Orthorhombic Cu2InGaSe2S2 from first principles

This crystal was derived from Cu2InGaS4 (I-42m) by replacing 50% of the S by Se in an ordered pattern.

How was it computed?
Our DFT code relaxed the cell in r2SCAN, with our DFT code's soft PAW datasets, plane waves to 500 eV, Gaussian smearing of 0.02 eV. A copy was also relaxed with the hybrid HSE06 (our DFT code) and PBEsol (our DFT code).

Computing times, on virtual CPUs of a shared Intel Xeon server
Method | k-points | One run
r2SCAN (our DFT code) | 7×7×7 | 2.4 min on 2 CPUs
PBEsol (our DFT code) | 7×7×7 | 2.9 min on 1 CPU
r2SCAN+SOC (our DFT code) | 7×7×7 | 2.9 min on 4 CPUs
mTASK (VASP) | 7×7×7 | not given
M08-HX (VASP) | 4×4×4 | not given
HSE06 (our DFT code) | 3×3×3 | 2.2 min on 1 CPU
One run is the wall time to compute the 8-atom cell from scratch, at fixed geometry with those k-points, plus any analysis of its bands, orbitals and charges, which differs between methods. Semilocal runs correct the energies, forces and stresses of HSE06 (our DFT code) for a coarse k-mesh, and a single run's time leaves them out.

The formation energy's elemental references include the S8 molecule. The HSE06 k-mesh is coarse, which can put its gap about 0.05 eV off.

Where are the atoms?
The crystal is orthorhombic (Fmm2). Its primitive cell in POSCAR format:
Cu2InGaSe2S2
1.0
-2.7658 2.7658 5.5416
2.7658 -2.7658 5.5416
2.7956 2.7956 -5.5416
S Se Cu Ga In
2 2 2 1 1
Direct
0.1296 0.5994 0
0.5994 0.1296 0
0.396 0.396 0.5292
0.8668 0.8668 0.4708
0.2612 0.7612 0.5
0.7612 0.2612 0.5
0.4922 0.4922 0
0.9936 0.9936 0

What does the calculation predict?
Property | r2SCAN | HSE06 | PBEsol
Band gap (eV) | 0.38 | 1.09 | 0.08
Formation energy (eV/atom) | −0.620 | −0.641 | −0.491
Volume per atom (Å³) | 21.42 | 21.75 | 21.02
Bulk modulus (GPa) | n/a | n/a | 74

In r2SCAN the gap is direct; the valence edge is mainly Se p and Cu d. M08-HX typically makes a semiconductor's gap 2.1 eV too wide. The hybrid M08-HX in the program VASP disagrees on the band gap, giving 3.71 eV.

What has been measured?
A sample of this composition has been made, with a cell that fits I-42d (Chang et al., 2011).

What is known of its stability?
At 0 K, r2SCAN finds no imaginary vibration at the zone centre. Its r2SCAN energy of mixing from Cu2InGaS4 and Cu2InGaSe4 in the I-42m structure is +7 meV/atom.